Relaxed structures: GdAu2In

One point defect at a time was put into GdAu2In: Gd-on-In antisite; Au vacancy. The perfect cell has 32 atoms. Its lattice was held, and the atoms relaxed.

GdAu2In (Fm-3m), spin-polarized, relaxed in PBEsol:
{"group": "Fm-3m", "cell": {"a": 6.926}, "sites": [["Au", "8c", 0.25, 0.25, 0.25], ["Gd", "4a", 0, 0, 0], ["In", "4b", 0, 0, 0.5]]}

A neutral Gd-on-In antisite in GdAu2In (Fm-3m), 32-atom cell, spin-polarized, relaxed in PBEsol:
{"group": "Fm-3m", "cell": {"a": 13.853}, "sites": [["Au", "32f", 0.123, 0.123, 0.377], ["Au", "32f", 0.1274, 0.1274, 0.1274], ["Gd", "4b", 0, 0, 0.5], ["Gd", "8c", 0.25, 0.25, 0.25], ["Gd", "24e", 0, 0, 0.2438], ["In", "4a", 0, 0, 0], ["In", "24d", 0, 0.25, 0.25]]}

A neutral Au vacancy in GdAu2In (Fm-3m), 32-atom cell, spin-polarized, relaxed in PBEsol:
{"group": "F-43m", "cell": {"a": 13.853}, "sites": [["Au", "4b", 0, 0, 0.5], ["Au", "4c", 0.25, 0.25, 0.25], ["Au", "4d", 0.25, 0.25, 0.75], ["Au", "24f", 0, 0, 0.2458], ["Au", "24g", 0.0028, 0.25, 0.25], ["Gd", "16e", 0.1226, 0.1226, 0.1226], ["Gd", "16e", 0.1249, 0.1249, 0.6249], ["In", "16e", 0.1242, 0.1242, 0.3758], ["In", "16e", 0.1258, 0.1258, 0.8742]]}
